Relaxed structures: Sn3GeS3Se5

In Sn3GeS3Se5, one Sn atom in 6 (next to 2 S and 4 Se) was replaced by Ga, In or Ta. All runs used one cell of 24 atoms, in which the atoms and the lattice relaxed.

In substituting for Sn (next to 2 S and 4 Se) in Sn3GeS3Se5 (Pm), 1 in 6, relaxed in r2SCAN+D3(BJ):
24
Lattice="6.3783 -3.6997 -0.0001 -6.3783 -3.6997 0.0001 -0.0164 -3.6997 -12.3657" pbc="T T T"
Sn 3.101 -9.249 -12.355
Sn 3.1 -5.55 -12.358
Ge -0.028 -7.403 -12.338
Ge 6.351 -7.396 -12.338
S -4.414 -7.4 -10.955
S 1.964 -7.399 -10.955
Se -1.052 -9.249 -10.835
Se -1.051 -5.55 -10.832
Se -5.31 -5.55 -7.854
Se 1.101 -5.55 -7.848
S -2.08 -7.439 -7.689
S -2.08 -3.66 -7.689
In -3.142 -5.55 -6.269
Sn 0.019 -7.406 -6.247
Sn 3.241 -5.55 -6.229
Sn 0.019 -3.693 -6.247
Se 2.141 -7.374 -4.574
Se -0.988 -5.55 -4.581
Se 5.362 -5.55 -4.582
Se 2.141 -3.725 -4.574
Se -2.069 -3.699 -1.535
Se 4.31 -3.701 -1.535
S 0.944 -1.85 -1.35
S 0.946 -5.55 -1.349

In substituting for Sn (next to 2 S and 4 Se) in Sn3GeS3Se5 (Pm), 1 in 6, relaxed in rVV10 (doubtful: it relaxed to a cell whose proportions differ from the given one's by over 8%):
24
Lattice="6.6768 -3.8465 -0.134 -6.6768 -3.8465 0.134 0.2424 -3.8465 -11.4377" pbc="T T T"
Sn 3.501 -5.77 -11.498
Ge 0.29 -7.698 -11.412
Ge -6.387 -7.688 -11.278
S 2.364 -7.699 -10.061
Se -0.816 -9.616 -9.872
S -4.313 -7.687 -9.927
Se -0.83 -5.77 -9.878
Se 1.25 -5.77 -7.396
S -2.096 -7.738 -7.179
Se -5.464 -5.77 -7.246
S -2.096 -3.802 -7.179
Sn 0.101 -7.689 -5.765
Sn 3.514 -5.77 -5.788
Sn 0.101 -3.851 -5.765
In -3.155 -5.77 -5.701
Se 2.377 -7.689 -4.165
Se 5.743 -5.77 -4.223
Se 2.377 -3.85 -4.165
Se -0.924 -5.77 -4.124
Se 4.484 -3.835 -1.665
Se -2.193 -3.858 -1.531
S 1.029 -5.77 -1.397
S 1.027 -1.923 -1.391
Sn 3.268 -5.77 -0.082

Ta substituting for Sn (next to 2 S and 4 Se) in Sn3GeS3Se5 (Pm), 1 in 6, spin-polarized, relaxed in r2SCAN+D3(BJ):
24
Lattice="6.4134 -3.712 -0.0026 -6.4134 -3.712 0.0026 0.0041 -3.712 -12.2252" pbc="T T T"
Sn 3.145 -9.28 -12.212
Ge 0.003 -7.425 -12.188
Sn 3.146 -5.568 -12.212
Ge 0.003 -3.711 -12.188
S -4.4 -7.424 -10.809
S 2.013 -7.424 -10.811
Se -1.033 -9.28 -10.688
Se -1.025 -5.568 -10.685
Se 1.149 -5.568 -7.758
Se -5.264 -5.568 -7.748
S -2.147 -7.388 -7.585
S -2.147 -3.748 -7.585
Ta -3.106 -5.568 -6.431
Sn 0.055 -7.404 -6.101
Sn 0.055 -3.732 -6.101
Sn 3.179 -5.568 -6.015
Se -1.165 -5.568 -4.612
Se -4.178 -3.871 -4.586
Se 2.236 -3.553 -4.589
Se 5.366 -5.568 -4.534
Se -2.077 -3.712 -1.517
Se 4.337 -3.712 -1.52
S 0.958 -5.568 -1.341
S 0.955 -1.856 -1.336

Ta substituting for Sn (next to 2 S and 4 Se) in Sn3GeS3Se5 (Pm), 1 in 6, spin-polarized, relaxed in rVV10:
24
Lattice="6.5861 -3.8124 -0.0315 -6.5861 -3.8124 0.0315 0.0594 -3.8124 -11.922" pbc="T T T"
Sn 3.29 -9.531 -11.927
Ge 0.076 -7.628 -11.883
Ge 0.076 -3.809 -11.883
S -4.443 -7.627 -10.463
S 2.144 -7.623 -10.494
Se -1.009 -9.531 -10.343
Se -0.976 -5.719 -10.332
Se 1.217 -5.719 -7.653
Se -5.378 -5.719 -7.6
S -2.219 -7.551 -7.457
S -2.219 -3.886 -7.457
Ta -3.171 -5.719 -6.322
Sn 0.08 -7.591 -5.93
Sn 0.08 -3.846 -5.93
Sn 3.262 -5.719 -5.816
Se -1.212 -5.719 -4.429
Se 5.537 -5.719 -4.367
Se -4.258 -4.012 -4.375
Se 2.328 -3.613 -4.406
Se -2.124 -3.808 -1.555
Se 4.462 -3.817 -1.586
S 1 -5.719 -1.38
S 0.992 -1.906 -1.381
Sn 3.233 -1.906 -0.018
